Relaxed structures: AgF

In AgF, every Ag atom was replaced by Na, K, Rb or Cs. Each began in the structure of AgF, and the atoms and the lattice relaxed within its symmetry.

AgF (Fm-3m), relaxed in PBE+SOC (SIESTA):
{"group": "Fm-3m", "cell": {"a": 5.021}, "sites": [["Ag", "4a", 0, 0, 0], ["F", "4b", 0, 0, 0.5]]}

NaF (Fm-3m), relaxed in PBE+SOC (SIESTA):
{"group": "Fm-3m", "cell": {"a": 4.715}, "sites": [["F", "4b", 0, 0, 0.5], ["Na", "4a", 0, 0, 0]]}

KF (Fm-3m), relaxed in PBE+SOC (SIESTA):
{"group": "Fm-3m", "cell": {"a": 5.41}, "sites": [["F", "4b", 0, 0, 0.5], ["K", "4a", 0, 0, 0]]}

RbF (Fm-3m), relaxed in PBE+SOC (SIESTA):
{"group": "Fm-3m", "cell": {"a": 5.721}, "sites": [["F", "4b", 0, 0, 0.5], ["Rb", "4a", 0, 0, 0]]}

CsF (Fm-3m), relaxed in PBE+SOC (SIESTA):
{"group": "Fm-3m", "cell": {"a": 6.059}, "sites": [["Cs", "4a", 0, 0, 0], ["F", "4b", 0, 0, 0.5]]}

NaF (Fm-3m), held on the lattice of AgF, relaxed in PBEsol (our DFT code):
{"group": "Fm-3m", "cell": {"a": 4.888}, "sites": [["F", "4b", 0, 0, 0.5], ["Na", "4a", 0, 0, 0]]}

NaF (Fm-3m), held on the lattice of AgF, relaxed in r2SCAN (VASP):
{"group": "Fm-3m", "cell": {"a": 4.919}, "sites": [["F", "4b", 0, 0, 0.5], ["Na", "4a", 0, 0, 0]]}

NaF (Fm-3m), held on the lattice of AgF, relaxed in PBE+SOC (SIESTA):
{"group": "Fm-3m", "cell": {"a": 5.021}, "sites": [["F", "4b", 0, 0, 0.5], ["Na", "4a", 0, 0, 0]]}
